Relaxed structures: H6PNO4

In H6PNO4, one P atom in 4 was replaced by Si, Ge or Sb. All runs used one cell of 48 atoms, in which the atoms and the lattice relaxed.

H6PNO4 (I-42d), relaxed in PBEsol (VASP):
{"group": "I-42d", "cell": {"a": 7.267, "c": 7.928}, "sites": [["H", "8d", 0.1502, 0.25, 0.625], ["H", "16e", 0.0186, 0.6176, 0.3243], ["N", "4a", 0, 0, 0], ["O", "16e", 0.0855, 0.6553, 0.8587], ["P", "4b", 0, 0, 0.5]]}

H6PNO4 (I-42d), relaxed in mBEEF (VASP):
{"group": "I-42d", "cell": {"a": 7.33, "c": 7.806}, "sites": [["H", "8d", 0.1448, 0.25, 0.625], ["H", "16e", 0.0189, 0.6142, 0.3244], ["N", "4a", 0, 0, 0], ["O", "16e", 0.0884, 0.649, 0.8599], ["P", "4b", 0, 0, 0.5]]}

Si substituting for P in H6PNO4 (I-42d), 1 in 4, spin-polarized, relaxed in r2SCAN (VASP):
{"group": "P-4", "cell": {"a": 7.48, "c": 7.643}, "sites": [["H", "4h", 0.0112, 0.8875, 0.9232], ["H", "4h", 0.0182, 0.6132, 0.3279], ["H", "4h", 0.112, 0.4822, 0.176], ["H", "4h", 0.1619, 0.2171, 0.6264], ["H", "4h", 0.2116, 0.6471, 0.8707], ["H", "4h", 0.387, 0.4842, 0.5759], ["N", "1a", 0, 0, 0], ["N", "1d", 0.5, 0.5, 0.5], ["N", "2g", 0, 0.5, 0.252], ["O", "4h", 0.0759, 0.6519, 0.8611], ["O", "4h", 0.0825, 0.8382, 0.382], ["O", "4h", 0.1546, 0.4235, 0.6357], ["O", "4h", 0.3539, 0.4176, 0.1157], ["P", "1c", 0.5, 0.5, 0], ["P", "2g", 0, 0.5, 0.7361], ["Si", "1b", 0, 0, 0.5]]}

Si substituting for P in H6PNO4 (I-42d), 1 in 4, spin-polarized, relaxed in PBEsol (VASP):
{"group": "P-4", "cell": {"a": 7.318, "c": 8.058}, "sites": [["H", "4h", 0.0168, 0.8831, 0.9268], ["H", "4h", 0.0199, 0.618, 0.3175], ["H", "4h", 0.1158, 0.4801, 0.1712], ["H", "4h", 0.1637, 0.2196, 0.6267], ["H", "4h", 0.2351, 0.6498, 0.8768], ["H", "4h", 0.3828, 0.4846, 0.5733], ["N", "1a", 0, 0, 0], ["N", "1d", 0.5, 0.5, 0.5], ["N", "2g", 0, 0.5, 0.2444], ["O", "4h", 0.08, 0.8302, 0.3889], ["O", "4h", 0.0808, 0.6551, 0.8629], ["O", "4h", 0.1571, 0.4219, 0.6466], ["O", "4h", 0.3484, 0.41, 0.1067], ["P", "1c", 0.5, 0.5, 0], ["P", "2g", 0, 0.5, 0.7496], ["Si", "1b", 0, 0, 0.5]]}

Si substituting for P in H6PNO4 (I-42d), 1 in 4, spin-polarized, relaxed in mBEEF (VASP):
{"group": "P-4", "cell": {"a": 7.491, "c": 7.815}, "sites": [["H", "4h", 0.0118, 0.888, 0.9251], ["H", "4h", 0.0178, 0.6124, 0.3262], ["H", "4h", 0.1118, 0.4826, 0.178], ["H", "4h", 0.1607, 0.2143, 0.6259], ["H", "4h", 0.2092, 0.6453, 0.8695], ["H", "4h", 0.3877, 0.4837, 0.5741], ["N", "1a", 0, 0, 0], ["N", "1d", 0.5, 0.5, 0.5], ["N", "2g", 0, 0.5, 0.252], ["O", "4h", 0.0762, 0.6507, 0.8584], ["O", "4h", 0.0819, 0.8393, 0.3844], ["O", "4h", 0.1533, 0.4232, 0.6386], ["O", "4h", 0.3543, 0.4197, 0.1132], ["P", "1c", 0.5, 0.5, 0], ["P", "2g", 0, 0.5, 0.7357], ["Si", "1b", 0, 0, 0.5]]}

Ge substituting for P in H6PNO4 (I-42d), 1 in 4, spin-polarized, relaxed in r2SCAN (VASP):
{"group": "P-4", "cell": {"a": 7.533, "c": 7.651}, "sites": [["Ge", "1b", 0, 0, 0.5], ["H", "4h", 0.009, 0.8884, 0.9229], ["H", "4h", 0.0206, 0.6122, 0.3183], ["H", "4h", 0.1108, 0.4802, 0.1668], ["H", "4h", 0.1672, 0.2204, 0.6301], ["H", "4h", 0.2093, 0.6453, 0.8675], ["H", "4h", 0.3877, 0.4849, 0.5757], ["N", "1a", 0, 0, 0], ["N", "1d", 0.5, 0.5, 0.5], ["N", "2g", 0, 0.5, 0.2425], ["O", "4h", 0.0753, 0.6512, 0.8562], ["O", "4h", 0.0861, 0.8288, 0.3699], ["O", "4h", 0.1538, 0.4244, 0.631], ["O", "4h", 0.3566, 0.4151, 0.1156], ["P", "1c", 0.5, 0.5, 0], ["P", "2g", 0, 0.5, 0.7311]]}

Ge substituting for P in H6PNO4 (I-42d), 1 in 4, spin-polarized, relaxed in PBEsol (VASP) (doubtful: it relaxed to a cell whose proportions differ from the given one's by over 8%):
{"group": "P-4", "cell": {"a": 7.366, "c": 8.092}, "sites": [["Ge", "1b", 0, 0, 0.5], ["H", "4h", 0.0157, 0.884, 0.9269], ["H", "4h", 0.0217, 0.6168, 0.3059], ["H", "4h", 0.115, 0.4786, 0.1604], ["H", "4h", 0.1692, 0.2221, 0.6306], ["H", "4h", 0.2303, 0.6478, 0.8756], ["H", "4h", 0.3835, 0.4855, 0.5729], ["N", "1a", 0, 0, 0], ["N", "1d", 0.5, 0.5, 0.5], ["N", "2g", 0, 0.5, 0.2327], ["O", "4h", 0.0795, 0.6547, 0.8608], ["O", "4h", 0.0828, 0.8203, 0.3787], ["O", "4h", 0.1567, 0.4234, 0.6453], ["O", "4h", 0.3514, 0.408, 0.1067], ["P", "1c", 0.5, 0.5, 0], ["P", "2g", 0, 0.5, 0.7472]]}

Ge substituting for P in H6PNO4 (I-42d), 1 in 4, spin-polarized, relaxed in mBEEF (VASP):
{"group": "P-4", "cell": {"a": 7.531, "c": 7.804}, "sites": [["Ge", "1b", 0, 0, 0.5], ["H", "4h", 0.0103, 0.8887, 0.9248], ["H", "4h", 0.02, 0.6116, 0.3166], ["H", "4h", 0.1109, 0.4807, 0.1685], ["H", "4h", 0.1666, 0.217, 0.6302], ["H", "4h", 0.2077, 0.6439, 0.8666], ["H", "4h", 0.3882, 0.4841, 0.5741], ["N", "1a", 0, 0, 0], ["N", "1d", 0.5, 0.5, 0.5], ["N", "2g", 0, 0.5, 0.2423], ["O", "4h", 0.0757, 0.6501, 0.854], ["O", "4h", 0.0844, 0.8294, 0.3719], ["O", "4h", 0.1525, 0.4238, 0.6339], ["O", "4h", 0.3566, 0.4172, 0.1133], ["P", "1c", 0.5, 0.5, 0], ["P", "2g", 0, 0.5, 0.7312]]}

Sb substituting for P in H6PNO4 (I-42d), 1 in 4, relaxed in r2SCAN (VASP):
{"group": "P-4", "cell": {"a": 7.448, "c": 7.818}, "sites": [["H", "4h", 0.0152, 0.8864, 0.9257], ["H", "4h", 0.0265, 0.612, 0.2985], ["H", "4h", 0.111, 0.4751, 0.1498], ["H", "4h", 0.1659, 0.258, 0.6394], ["H", "4h", 0.2472, 0.6415, 0.876], ["H", "4h", 0.3864, 0.4872, 0.5746], ["N", "1a", 0, 0, 0], ["N", "1d", 0.5, 0.5, 0.5], ["N", "2g", 0, 0.5, 0.224], ["O", "4h", 0.0834, 0.6506, 0.859], ["O", "4h", 0.1007, 0.8197, 0.3621], ["O", "4h", 0.1515, 0.4204, 0.6385], ["O", "4h", 0.3566, 0.4051, 0.1097], ["P", "1c", 0.5, 0.5, 0], ["P", "2g", 0, 0.5, 0.7486], ["Sb", "1b", 0, 0, 0.5]]}

Sb substituting for P in H6PNO4 (I-42d), 1 in 4, relaxed in PBEsol (VASP) (doubtful: it relaxed to a cell whose proportions differ from the given one's by over 8%):
{"group": "P-4", "cell": {"a": 7.328, "c": 8.309}, "sites": [["H", "4h", 0.0161, 0.8827, 0.9292], ["H", "4h", 0.0253, 0.6156, 0.2906], ["H", "4h", 0.1158, 0.4758, 0.1488], ["H", "4h", 0.1703, 0.2579, 0.6407], ["H", "4h", 0.2459, 0.6467, 0.8782], ["H", "4h", 0.3828, 0.4871, 0.5714], ["N", "1a", 0, 0, 0], ["N", "1d", 0.5, 0.5, 0.5], ["N", "2g", 0, 0.5, 0.2186], ["O", "4h", 0.0807, 0.657, 0.8578], ["O", "4h", 0.0979, 0.8117, 0.3707], ["O", "4h", 0.1584, 0.4234, 0.6504], ["O", "4h", 0.3497, 0.4072, 0.1029], ["P", "1c", 0.5, 0.5, 0], ["P", "2g", 0, 0.5, 0.7536], ["Sb", "1b", 0, 0, 0.5]]}

Sb substituting for P in H6PNO4 (I-42d), 1 in 4, relaxed in mBEEF (VASP):
{"group": "P-4", "cell": {"a": 7.425, "c": 8.035}, "sites": [["H", "4h", 0.0167, 0.8861, 0.9283], ["H", "4h", 0.0268, 0.6114, 0.2961], ["H", "4h", 0.1104, 0.4746, 0.151], ["H", "4h", 0.1656, 0.2512, 0.64], ["H", "4h", 0.2535, 0.6399, 0.8779], ["H", "4h", 0.3861, 0.4858, 0.5721], ["N", "1a", 0, 0, 0], ["N", "1d", 0.5, 0.5, 0.5], ["N", "2g", 0, 0.5, 0.2235], ["O", "4h", 0.0828, 0.6503, 0.8585], ["O", "4h", 0.1009, 0.8194, 0.3662], ["O", "4h", 0.1514, 0.4208, 0.644], ["O", "4h", 0.3577, 0.4041, 0.106], ["P", "1c", 0.5, 0.5, 0], ["P", "2g", 0, 0.5, 0.7509], ["Sb", "1b", 0, 0, 0.5]]}
